Relaxed structures: MgH2

Films of MgH2 with (001) faces were cut to different thicknesses. Each has the bulk's composition, and bare surfaces. The in-plane lattice was held at the bulk's, and all atoms relaxed.

The (001) surface of MgH2 (P42/mnm), 4.5 Å film, relaxed in r2SCAN:
9
Lattice="4.4845 0 0 0 4.4845 0 0 0 16.008" pbc="T T F"
H 1.28 1.28 6.419
H 3.204 3.204 6.419
Mg 0 0 6.62
H 3.577 0.908 8.004
Mg 2.242 2.242 8.004
H 0.908 3.577 8.004
Mg 0 0 9.388
H 1.28 1.28 9.589
H 3.204 3.204 9.589

The (001) surface of MgH2 (P42/mnm), 4.5 Å film, relaxed in PBEsol:
9
Lattice="4.4761 0 0 0 4.4761 0 0 0 16.008" pbc="T T F"
H 1.288 1.288 6.407
H 3.189 3.189 6.407
Mg 0 0 6.609
H 3.57 0.906 8.004
Mg 2.238 2.238 8.004
H 0.906 3.57 8.004
Mg 0 0 9.399
H 1.288 1.288 9.601
H 3.189 3.189 9.601

The (001) surface of MgH2 (P42/mnm), 9.0 Å film, relaxed in r2SCAN:
18
Lattice="4.4845 0 0 0 4.4845 0 0 0 20.52" pbc="T T F"
H 1.267 1.267 6.41
H 3.218 3.218 6.41
Mg 0 0 6.762
Mg 2.242 2.242 7.837
H 3.584 0.9 8.109
H 0.9 3.584 8.109
H 1.362 1.362 9.438
H 3.123 3.123 9.438
Mg 0 0 9.634
Mg 2.242 2.242 10.886
H 3.604 0.88 11.082
H 0.88 3.604 11.082
H 1.342 1.342 12.411
H 3.142 3.142 12.411
Mg 0 0 12.683
Mg 2.242 2.242 13.758
H 3.509 0.976 14.11
H 0.976 3.509 14.11

The (001) surface of MgH2 (P42/mnm), 9.0 Å film, relaxed in PBEsol:
18
Lattice="4.4761 0 0 0 4.4761 0 0 0 20.52" pbc="T T F"
H 1.27 1.27 6.386
H 3.206 3.206 6.386
Mg 0 0 6.754
Mg 2.238 2.238 7.824
H 3.576 0.9 8.116
H 0.9 3.576 8.116
H 1.359 1.359 9.424
H 3.117 3.117 9.424
Mg 0 0 9.64
Mg 2.238 2.238 10.88
H 3.597 0.879 11.096
H 0.879 3.597 11.096
H 1.338 1.338 12.404
H 3.138 3.138 12.404
Mg 0 0 12.696
Mg 2.238 2.238 13.766
H 3.508 0.968 14.134
H 0.968 3.508 14.134

The (001) surface of MgH2 (P42/mnm), 13.5 Å film, relaxed in r2SCAN:
27
Lattice="4.4845 0 0 0 4.4845 0 0 0 25.032" pbc="T T F"
H 1.271 1.271 6.417
H 3.214 3.214 6.417
Mg 0 0 6.734
Mg 2.242 2.242 7.875
H 3.587 0.898 8.091
H 0.898 3.587 8.091
H 1.369 1.369 9.476
H 3.116 3.116 9.476
Mg 0 0 9.583
H 3.605 0.88 11.034
Mg 2.242 2.242 10.987
H 0.88 3.605 11.034
Mg 0 0 12.516
H 1.369 1.369 12.516
H 3.115 3.115 12.516
H 3.605 0.88 13.998
Mg 2.242 2.242 14.045
H 0.88 3.605 13.998
Mg 0 0 15.449
H 1.369 1.369 15.556
H 3.116 3.116 15.556
H 3.587 0.898 16.941
H 0.898 3.587 16.941
Mg 2.242 2.242 17.157
Mg 0 0 18.298
H 1.271 1.271 18.615
H 3.214 3.214 18.615

The (001) surface of MgH2 (P42/mnm), 13.5 Å film, relaxed in PBEsol:
27
Lattice="4.4761 0 0 0 4.4761 0 0 0 25.032" pbc="T T F"
H 1.276 1.276 6.384
H 3.2 3.2 6.384
Mg 0 0 6.711
Mg 2.238 2.238 7.857
H 3.579 0.897 8.082
H 0.897 3.579 8.082
H 1.367 1.367 9.46
H 3.109 3.109 9.46
Mg 0 0 9.574
H 3.596 0.88 11.03
Mg 2.238 2.238 10.98
H 0.88 3.596 11.03
Mg 0 0 12.516
H 1.367 1.367 12.516
H 3.109 3.109 12.516
H 3.596 0.88 14.002
H 0.88 3.596 14.002
Mg 2.238 2.238 14.052
Mg 0 0 15.458
H 1.367 1.367 15.572
H 3.109 3.109 15.572
H 3.579 0.897 16.95
H 0.897 3.579 16.95
Mg 2.238 2.238 17.175
Mg 0 0 18.321
H 1.276 1.276 18.648
H 3.2 3.2 18.648

The (001) surface of MgH2 (P42/mnm), 18.0 Å film, relaxed in r2SCAN:
36
Lattice="4.4845 0 0 0 4.4845 0 0 0 29.544" pbc="T T F"
H 1.27 1.27 6.427
H 3.215 3.215 6.427
Mg 0 0 6.75
Mg 2.242 2.242 7.879
H 3.586 0.898 8.104
H 0.898 3.586 8.104
H 1.368 1.368 9.481
H 3.117 3.117 9.481
Mg 0 0 9.602
Mg 2.242 2.242 10.981
H 3.605 0.879 11.053
H 0.879 3.605 11.053
H 1.367 1.367 12.508
H 3.117 3.117 12.508
Mg 0 0 12.552
H 3.608 0.876 14.035
Mg 2.242 2.242 14.002
H 0.876 3.608 14.035
Mg 0 0 15.542
H 1.366 1.366 15.509
H 3.119 3.119 15.509
H 3.61 0.875 17.036
Mg 2.242 2.242 16.992
H 0.875 3.61 17.036
H 1.363 1.363 18.491
H 3.121 3.121 18.491
Mg 0 0 18.563
Mg 2.242 2.242 19.942
H 3.61 0.874 20.063
H 0.874 3.61 20.063
H 1.344 1.344 21.44
H 3.14 3.14 21.44
Mg 0 0 21.665
Mg 2.242 2.242 22.794
H 3.512 0.972 23.117
H 0.972 3.512 23.117

The (001) surface of MgH2 (P42/mnm), 18.0 Å film, relaxed in PBEsol:
36
Lattice="4.4761 0 0 0 4.4761 0 0 0 29.544" pbc="T T F"
H 1.275 1.275 6.383
H 3.201 3.201 6.383
Mg 0 0 6.718
Mg 2.238 2.238 7.851
H 3.579 0.897 8.087
H 0.897 3.579 8.087
H 1.366 1.366 9.452
H 3.11 3.11 9.452
Mg 0 0 9.585
H 3.597 0.879 11.042
Mg 2.238 2.238 10.961
H 0.879 3.597 11.042
Mg 0 0 12.546
H 1.364 1.364 12.494
H 3.112 3.112 12.494
H 3.601 0.876 14.035
Mg 2.238 2.238 13.996
H 0.876 3.601 14.035
Mg 0 0 15.548
H 1.362 1.362 15.508
H 3.114 3.114 15.508
H 3.602 0.874 17.05
Mg 2.238 2.238 16.998
H 0.874 3.602 17.05
H 1.359 1.359 18.502
H 3.117 3.117 18.502
Mg 0 0 18.583
Mg 2.238 2.238 19.959
H 3.604 0.872 20.092
H 0.872 3.604 20.092
H 1.341 1.341 21.457
H 3.135 3.135 21.457
Mg 0 0 21.693
Mg 2.238 2.238 22.826
H 3.513 0.963 23.161
H 0.963 3.513 23.161
